Relaxed structures: Sc2Al3BN6

Biaxial strain was applied to Sc2Al3BN6 in the (0001) plane. Positive strain is tensile. Indices refer to the conventional cell of the ordered crystal (R3). The atoms and the rest of the lattice relaxed, so that the only stress is the imposed one.

Sc2Al3BN6 (R3), relaxed in SOGGA (VASP):
{"group": "R3", "cell": {"a": 5.476, "c": 14.631}, "sites": [["Al", "9b", 0.027, 0.3381, 0.834], ["B", "3a", 0, 0, 0.0027], ["N", "3a", 0, 0, 0.2133], ["N", "3a", 0, 0, 0.5133], ["N", "3a", 0, 0, 0.8837], ["N", "9b", 0.0748, 0.3796, 0.7045], ["Sc", "3a", 0, 0, 0.3551], ["Sc", "3a", 0, 0, 0.6565]]}

Sc2Al3BN6 (R3), relaxed in r2SCAN (GPAW):
{"group": "R3", "cell": {"a": 5.478, "c": 14.784}, "sites": [["Al", "9b", 0.0047, 0.3599, 0.4998], ["B", "3a", 0, 0, 0.9936], ["N", "3a", 0, 0, 0.1199], ["N", "3a", 0, 0, 0.4865], ["N", "3a", 0, 0, 0.7871], ["N", "9b", 0.0282, 0.2868, 0.9615], ["Sc", "3a", 0, 0, 0.3435], ["Sc", "3a", 0, 0, 0.6458]]}

Sc2Al3BN6 (R3), +1% biaxial strain in the (0001) plane, relaxed in PBEsol (Quantum ESPRESSO):
{"group": "R3", "cell": {"a": 5.534, "c": 14.493}, "sites": [["Al", "9b", 0.0266, 0.3394, 0.8348], ["B", "3a", 0, 0, 0.002], ["N", "3a", 0, 0, 0.2125], ["N", "3a", 0, 0, 0.5149], ["N", "3a", 0, 0, 0.8817], ["N", "9b", 0.0731, 0.3816, 0.7034], ["Sc", "3a", 0, 0, 0.355], ["Sc", "3a", 0, 0, 0.6594]]}

Sc2Al3BN6 (R3), +1% biaxial strain in the (0001) plane, relaxed in SOGGA (VASP):
{"group": "R3", "cell": {"a": 5.529, "c": 14.47}, "sites": [["Al", "9b", 0.006, 0.36, 0.4985], ["B", "3a", 0, 0, 0.9982], ["N", "3a", 0, 0, 0.1181], ["N", "3a", 0, 0, 0.4853], ["N", "3a", 0, 0, 0.7876], ["N", "9b", 0.025, 0.2848, 0.9633], ["Sc", "3a", 0, 0, 0.3406], ["Sc", "3a", 0, 0, 0.6449]]}

Sc2Al3BN6 (R3), +1% biaxial strain in the (0001) plane, relaxed in r2SCAN (GPAW):
{"group": "R3", "cell": {"a": 5.531, "c": 14.627}, "sites": [["Al", "9b", 0.0267, 0.3392, 0.8342], ["B", "3a", 0, 0, 0.0048], ["N", "3a", 0, 0, 0.2123], ["N", "3a", 0, 0, 0.5147], ["N", "3a", 0, 0, 0.8793], ["N", "9b", 0.0737, 0.3818, 0.7043], ["Sc", "3a", 0, 0, 0.3544], ["Sc", "3a", 0, 0, 0.6589]]}

Sc2Al3BN6 (R3), +2% biaxial strain in the (0001) plane, relaxed in PBEsol (Quantum ESPRESSO):
{"group": "R3", "cell": {"a": 5.589, "c": 14.316}, "sites": [["Al", "9b", 0.0074, 0.3596, 0.4976], ["B", "3a", 0, 0, 0.999], ["N", "3a", 0, 0, 0.1203], ["N", "3a", 0, 0, 0.4837], ["N", "3a", 0, 0, 0.7885], ["N", "9b", 0.0214, 0.2829, 0.9645], ["Sc", "3a", 0, 0, 0.3376], ["Sc", "3a", 0, 0, 0.6448]]}

Sc2Al3BN6 (R3), +2% biaxial strain in the (0001) plane, relaxed in SOGGA (VASP):
{"group": "R3", "cell": {"a": 5.584, "c": 14.282}, "sites": [["Al", "9b", 0.0074, 0.3595, 0.4974], ["B", "3a", 0, 0, 0.9992], ["N", "3a", 0, 0, 0.1203], ["N", "3a", 0, 0, 0.4837], ["N", "3a", 0, 0, 0.7887], ["N", "9b", 0.0213, 0.2825, 0.9646], ["Sc", "3a", 0, 0, 0.3373], ["Sc", "3a", 0, 0, 0.6447]]}

Sc2Al3BN6 (R3), +2% biaxial strain in the (0001) plane, relaxed in r2SCAN (GPAW):
{"group": "R3", "cell": {"a": 5.586, "c": 14.459}, "sites": [["Al", "9b", 0.0269, 0.3406, 0.8351], ["B", "3a", 0, 0, 0.0033], ["N", "3a", 0, 0, 0.2116], ["N", "3a", 0, 0, 0.516], ["N", "3a", 0, 0, 0.8781], ["N", "9b", 0.0727, 0.3836, 0.7032], ["Sc", "3a", 0, 0, 0.3547], ["Sc", "3a", 0, 0, 0.6616]]}

Sc2Al3BN6 (R3), +3% biaxial strain in the (0001) plane, relaxed in PBEsol (Quantum ESPRESSO):
{"group": "R3", "cell": {"a": 5.644, "c": 14.107}, "sites": [["Al", "9b", 0.0257, 0.3422, 0.837], ["B", "3a", 0, 0, 0.9999], ["N", "3a", 0, 0, 0.2105], ["N", "3a", 0, 0, 0.5178], ["N", "3a", 0, 0, 0.8772], ["N", "9b", 0.0707, 0.386, 0.7007], ["Sc", "3a", 0, 0, 0.3555], ["Sc", "3a", 0, 0, 0.666]]}

Sc2Al3BN6 (R3), +3% biaxial strain in the (0001) plane, relaxed in SOGGA (VASP):
{"group": "R3", "cell": {"a": 5.639, "c": 14.05}, "sites": [["Al", "9b", 0.009, 0.3587, 0.4959], ["B", "3a", 0, 0, 0.0004], ["N", "3a", 0, 0, 0.1233], ["N", "3a", 0, 0, 0.4821], ["N", "3a", 0, 0, 0.7899], ["N", "9b", 0.0174, 0.28, 0.9663], ["Sc", "3a", 0, 0, 0.3331], ["Sc", "3a", 0, 0, 0.6444]]}

Sc2Al3BN6 (R3), +3% biaxial strain in the (0001) plane, relaxed in r2SCAN (GPAW):
{"group": "R3", "cell": {"a": 5.64, "c": 14.272}, "sites": [["Al", "9b", 0.0087, 0.3601, 0.4973], ["B", "3a", 0, 0, 0.9978], ["N", "3a", 0, 0, 0.1241], ["N", "3a", 0, 0, 0.4827], ["N", "3a", 0, 0, 0.7892], ["N", "9b", 0.0192, 0.2808, 0.9648], ["Sc", "3a", 0, 0, 0.3352], ["Sc", "3a", 0, 0, 0.6449]]}

Sc2Al3BN6 (R3), +3% biaxial strain in the (0001) plane, other dimensions held, relaxed in PBEsol (Quantum ESPRESSO):
{"group": "R3", "cell": {"a": 5.644, "c": 14.653}, "sites": [["Al", "9b", 0.0274, 0.3405, 0.8348], ["B", "3a", 0, 0, 0.0027], ["N", "3a", 0, 0, 0.2121], ["N", "3a", 0, 0, 0.5158], ["N", "3a", 0, 0, 0.8804], ["N", "9b", 0.0727, 0.3829, 0.7031], ["Sc", "3a", 0, 0, 0.3547], ["Sc", "3a", 0, 0, 0.6606]]}

Sc2Al3BN6 (R3), +3% biaxial strain in the (0001) plane, other dimensions held, relaxed in SOGGA (VASP):
{"group": "R3", "cell": {"a": 5.639, "c": 14.635}, "sites": [["Al", "9b", 0.0072, 0.3609, 0.4985], ["B", "3a", 0, 0, 0.9975], ["N", "3a", 0, 0, 0.1192], ["N", "3a", 0, 0, 0.4844], ["N", "3a", 0, 0, 0.788], ["N", "9b", 0.0234, 0.2836, 0.9636], ["Sc", "3a", 0, 0, 0.3395], ["Sc", "3a", 0, 0, 0.6451]]}

Sc2Al3BN6 (R3), +3% biaxial strain in the (0001) plane, other dimensions held, relaxed in r2SCAN (GPAW):
{"group": "R3", "cell": {"a": 5.64, "c": 14.796}, "sites": [["Al", "9b", 0.0062, 0.3259, 0.8318], ["B", "3a", 0, 0, 0.9695], ["N", "3a", 0, 0, 0.1643], ["N", "3a", 0, 0, 0.4761], ["N", "3a", 0, 0, 0.792], ["N", "9b", 0.0709, 0.3997, 0.6304], ["Sc", "3a", 0, 0, 0.3198], ["Sc", "3a", 0, 0, 0.652]]}
